V4Ru8Ga3Si (Pmmm)

This crystal was derived from VRu2Ga (Fm-3m) by rearranging the V and Ga atoms into a pattern of space group P42/mmc, then replacing 25% of the Ga by Si in an ordered pattern.

We optimised the atoms and lattice with plane-wave r2SCAN in VASP, keeping the symmetry. We then ran HLE17 (VASP) on the result. For comparison we relaxed it with PBEsol (GPAW) and the machine-learned potential MACE-MPA-0.

Computing times, on virtual CPUs of a shared Intel Xeon server
Method | k-points | One run
r2SCAN (VASP) | 5×5×5 | not given
PBEsol (GPAW) | 5×5×5 | 2.6 min on 8 CPUs
HLE17 (VASP) | 5×5×5 | not given
MACE-MPA-0 | n/a | under 1 s on 1 CPU
PBEsol+DMFT (w2dynamics) | 6×6×6 | not given
One run is the wall time to compute the 16-atom cell from scratch, at fixed geometry with those k-points, plus any analysis of its bands, orbitals and charges, which differs between methods. DMFT's k-points and times are for primitive cells, which can have fewer atoms, and one run covers its bands and all the iterations of its loop.

HLE17 is the meta-GGA TPSS with its exchange raised by a quarter and its correlation halved, for band gaps. The density of states is a broadened average over interpolated bands, and can be 20% or more from the value at the Fermi level itself.

Orthorhombic, Pmmm (No. 47), with a = 5.956 Å, b = 5.956 Å, c = 5.974 Å
V 1a (0, 0, 0), 1f (1/2, 1/2, 0), 1h (1/2, 1/2, 1/2), 1e (0, 1/2, 0)
Si 1d (1/2, 0, 1/2)
Ga 1g (0, 1/2, 1/2), 1c (0, 0, 1/2), 1b (1/2, 0, 0)
Ru 8A (0.254, 0.250, 0.250)

Property | Method and value
Formation energy (eV/atom) | r2SCAN gives −0.506, PBEsol gives −0.441, MACE-MPA-0 gives −0.426
Volume per atom (Å³) | r2SCAN gives 13.25, PBEsol gives 13.10, MACE-MPA-0 gives 13.55
Bulk modulus (GPa) | MACE-MPA-0 gives 254
Density of states within 0.4 eV of E_F (states/eV per atom) | r2SCAN gives 0.51, PBEsol gives 0.56, HLE17 gives 0.74

It has no band gap in r2SCAN, and the states at the Fermi level are mainly V d and Ru d. Dynamical mean-field theory (PBEsol+DMFT in w2dynamics; U = 4.7 eV and J = 0.62 eV on Ru d; U = 4.9 eV and J = 0.64 eV on V d) describes the paramagnet at 600 K. Such results depend on U and J. The paramagnet is a Fermi liquid. It has a mass enhancement of 1.2 and no large unscreened d moment.

At 0 K, MACE-MPA-0 finds no imaginary vibration at the zone centre.